LiCuIn2 (F-43m)

This crystal was derived from LiMgIn2 (F-43m; itself made from LiIn by substitution) by replacing Mg by Cu.

Method
VASP relaxed the cell in PBEsol, with PBE PAW potentials (Li_sv, Cu, In_d), a 520 eV cutoff, Gaussian smearing of 0.1 eV. A copy was also relaxed with the machine-learned potential PET-MAD-S 1.6.

Computing times, on virtual CPUs of a shared server
Method | k-points | One run
PBEsol (VASP) | 10×10×10 | 63 s on 1 CPU
PET-MAD-S 1.6 | n/a | under 1 s on 1 CPU
One run is the wall time to compute the 4-atom cell from scratch, at fixed geometry with those k-points, plus any analysis of its bands, orbitals and charges, which differs between methods.

A machine-learned potential finds that this structure, once disturbed, distorts and gains at least 105 meV per atom. The density of states is a broadened average over interpolated bands, and can be 20% or more from the value at the Fermi level itself. The Fermi velocity is from interpolated bands, which at times puts it 10 to 20% too low.

Structure
The crystal is cubic (F-43m). Its primitive cell in JSON:
{"lattice_angstrom": [[0.0, 3.3103, 3.3103], [3.3103, 0.0, 3.3103], [3.3103, 3.3103, 0.0]], "species": ["Li", "Cu", "In", "In"], "fractional": [[0.5, 0.5, 0.5], [0.25, 0.25, 0.25], [0.0, 0.0, 0.0], [0.75, 0.75, 0.75]]}

Stability
At 0 K, PET-MAD-S 1.6 finds it unstable against strain.

Properties
Method | Formation energy (eV/atom) | Volume per atom (Å³) | Density of states at E_F (states/eV per atom) | Mean Fermi velocity (10⁵ m/s)
PBEsol | −0.021 | 18.14 | 0.27 | 11.1
PET-MAD-S 1.6 | −0.036 | 18.34 | n/a | n/a

It has no band gap in PBEsol. Local-orbital revPBE in the program SIESTA disagrees on the volume per atom, giving 19.93 Å³.